Relaxed structures: Sr2CoTeO6

In Sr2CoTeO6, one Co atom in 4 was replaced by Cr or Mn. All runs used one cell of 40 atoms, in which the atoms and the lattice relaxed.

Sr2CoTeO6 (P21/c), spin-polarized, relaxed in r2SCAN+rVV10:
{"group": "P2_1/c", "cell": {"a": 5.643, "b": 5.598, "c": 9.676, "beta": 125.55}, "sites": [["Co", "2a", 0, 0, 0], ["O", "4e", 0.202, 0.5037, 0.7588], ["O", "4e", 0.2716, 0.2217, 0.5296], ["O", "4e", 0.3102, 0.7391, 0.529], ["Sr", "4e", 0.2528, 0.5166, 0.25], ["Te", "2d", 0.5, 0, 0.5]]}

Cr substituting for Co in Sr2CoTeO6 (P21/c), 1 in 4, spin-polarized, relaxed in PBEsol:
{"group": "P-1", "cell": {"a": 7.906, "b": 7.917, "c": 9.683, "alpha": 114.02, "beta": 114.01, "gamma": 90.19}, "sites": [["Co", "1f", 0.5, 0, 0.5], ["Co", "2i", 0.2515, 0.2509, 0.0007], ["Cr", "1g", 0, 0.5, 0.5], ["O", "2i", 0.0183, 0.7334, 0.0256], ["O", "2i", 0.0436, 0.2652, 0.5315], ["O", "2i", 0.0876, 0.6499, 0.7479], ["O", "2i", 0.146, 0.0889, 0.7436], ["O", "2i", 0.2297, 0.9588, 0.4707], ["O", "2i", 0.2338, 0.0057, 0.0241], ["O", "2i", 0.2602, 0.4885, 0.965], ["O", "2i", 0.2662, 0.5439, 0.5325], ["O", "2i", 0.3535, 0.4134, 0.2563], ["O", "2i", 0.4017, 0.846, 0.2413], ["O", "2i", 0.4565, 0.2395, 0.467], ["O", "2i", 0.4761, 0.7604, 0.9642], ["Sr", "2i", 0.1134, 0.6184, 0.2486], ["Sr", "2i", 0.1164, 0.1071, 0.2461], ["Sr", "2i", 0.3868, 0.3856, 0.7507], ["Sr", "2i", 0.3906, 0.887, 0.7511], ["Te", "1b", 0, 0, 0.5], ["Te", "1h", 0.5, 0.5, 0.5], ["Te", "2i", 0.248, 0.7476, 0.9962]]}

Cr substituting for Co in Sr2CoTeO6 (P21/c), 1 in 4, spin-polarized, relaxed in r2SCAN+rVV10:
{"group": "P-1", "cell": {"a": 7.894, "b": 7.934, "c": 9.679, "alpha": 113.82, "beta": 113.78, "gamma": 90.45}, "sites": [["Co", "1f", 0.5, 0, 0.5], ["Co", "2i", 0.2493, 0.2495, 0], ["Cr", "1g", 0, 0.5, 0.5], ["O", "2i", 0.0066, 0.2343, 0.4743], ["O", "2i", 0.0092, 0.2943, 0.0339], ["O", "2i", 0.0879, 0.1433, 0.7378], ["O", "2i", 0.1571, 0.602, 0.7485], ["O", "2i", 0.2094, 0.9763, 0.9692], ["O", "2i", 0.2371, 0.5038, 0.4685], ["O", "2i", 0.2566, 0.0011, 0.5336], ["O", "2i", 0.2855, 0.5186, 0.0197], ["O", "2i", 0.3407, 0.8917, 0.239], ["O", "2i", 0.4077, 0.3526, 0.2622], ["O", "2i", 0.4933, 0.2749, 0.5284], ["O", "2i", 0.4964, 0.2113, 0.9775], ["Sr", "2i", 0.1343, 0.1327, 0.2494], ["Sr", "2i", 0.1374, 0.6339, 0.2489], ["Sr", "2i", 0.3697, 0.8727, 0.7523], ["Sr", "2i", 0.3715, 0.3649, 0.7547], ["Te", "1b", 0, 0, 0.5], ["Te", "1h", 0.5, 0.5, 0.5], ["Te", "2i", 0.2475, 0.7486, 0.996]]}

Mn substituting for Co in Sr2CoTeO6 (P21/c), 1 in 4, spin-polarized, relaxed in r2SCAN:
{"group": "P-1", "cell": {"a": 7.982, "b": 7.984, "c": 9.743, "alpha": 114.09, "beta": 113.97, "gamma": 90.28}, "sites": [["Co", "1f", 0.5, 0, 0.5], ["Co", "2i", 0.2498, 0.2498, 0.9999], ["Mn", "1g", 0, 0.5, 0.5], ["O", "2i", 0.0259, 0.7426, 0.0316], ["O", "2i", 0.0403, 0.2525, 0.5293], ["O", "2i", 0.1005, 0.6558, 0.7631], ["O", "2i", 0.1444, 0.0873, 0.74], ["O", "2i", 0.2251, 0.9611, 0.4711], ["O", "2i", 0.2437, 0.005, 0.0305], ["O", "2i", 0.2581, 0.4971, 0.9728], ["O", "2i", 0.2763, 0.5367, 0.5288], ["O", "2i", 0.3553, 0.4119, 0.2599], ["O", "2i", 0.4016, 0.8461, 0.2408], ["O", "2i", 0.4597, 0.2456, 0.4704], ["O", "2i", 0.4751, 0.7594, 0.9718], ["Sr", "2i", 0.1158, 0.6184, 0.249], ["Sr", "2i", 0.1189, 0.114, 0.2497], ["Sr", "2i", 0.3833, 0.3842, 0.7517], ["Sr", "2i", 0.3864, 0.8825, 0.7514], ["Te", "1b", 0, 0, 0.5], ["Te", "1h", 0.5, 0.5, 0.5], ["Te", "2i", 0.2503, 0.751, 0.0015]]}

Mn substituting for Co in Sr2CoTeO6 (P21/c), 1 in 4, spin-polarized, relaxed in PBEsol:
{"group": "P-1", "cell": {"a": 7.932, "b": 7.945, "c": 9.716, "alpha": 114.08, "beta": 114.03, "gamma": 90.08}, "sites": [["Co", "1f", 0.5, 0, 0.5], ["Co", "2i", 0.2497, 0.2499, 0.0002], ["Mn", "1g", 0, 0.5, 0.5], ["O", "2i", 0.009, 0.2949, 0.0316], ["O", "2i", 0.013, 0.2273, 0.4694], ["O", "2i", 0.0961, 0.1575, 0.7431], ["O", "2i", 0.1629, 0.6053, 0.7591], ["O", "2i", 0.2067, 0.978, 0.9705], ["O", "2i", 0.2416, 0.5108, 0.4705], ["O", "2i", 0.259, 0.9863, 0.5312], ["O", "2i", 0.2944, 0.5226, 0.0323], ["O", "2i", 0.3368, 0.897, 0.2443], ["O", "2i", 0.4032, 0.3415, 0.2567], ["O", "2i", 0.4885, 0.2737, 0.5339], ["O", "2i", 0.4891, 0.2046, 0.9659], ["Sr", "2i", 0.1336, 0.1361, 0.2483], ["Sr", "2i", 0.1393, 0.6336, 0.2495], ["Sr", "2i", 0.3629, 0.8674, 0.7511], ["Sr", "2i", 0.3665, 0.3609, 0.7511], ["Te", "1b", 0, 0, 0.5], ["Te", "1h", 0.5, 0.5, 0.5], ["Te", "2i", 0.2509, 0.7503, 0.0014]]}

Mn substituting for Co in Sr2CoTeO6 (P21/c), 1 in 4, spin-polarized, relaxed in r2SCAN+rVV10:
{"group": "P-1", "cell": {"a": 7.959, "b": 7.962, "c": 9.696, "alpha": 113.96, "beta": 114.08, "gamma": 90.36}, "sites": [["Co", "1f", 0.5, 0, 0.5], ["Co", "2i", 0.2504, 0.25, 0.0001], ["Mn", "1g", 0, 0.5, 0.5], ["O", "2i", 0.0034, 0.2427, 0.0277], ["O", "2i", 0.0352, 0.7758, 0.5286], ["O", "2i", 0.0883, 0.1452, 0.7407], ["O", "2i", 0.1564, 0.6007, 0.7623], ["O", "2i", 0.2426, 0.5252, 0.0309], ["O", "2i", 0.2465, 0.4614, 0.4699], ["O", "2i", 0.2543, 0.0385, 0.5292], ["O", "2i", 0.2595, 0.9756, 0.972], ["O", "2i", 0.345, 0.9006, 0.2416], ["O", "2i", 0.4126, 0.3548, 0.2592], ["O", "2i", 0.4644, 0.7256, 0.4711], ["O", "2i", 0.4942, 0.2557, 0.9687], ["Sr", "2i", 0.1164, 0.1169, 0.2486], ["Sr", "2i", 0.1182, 0.6156, 0.2485], ["Sr", "2i", 0.3823, 0.8864, 0.7501], ["Sr", "2i", 0.3854, 0.3809, 0.7501], ["Te", "1b", 0, 0, 0.5], ["Te", "1h", 0.5, 0.5, 0.5], ["Te", "2i", 0.2511, 0.7504, 0.0014]]}
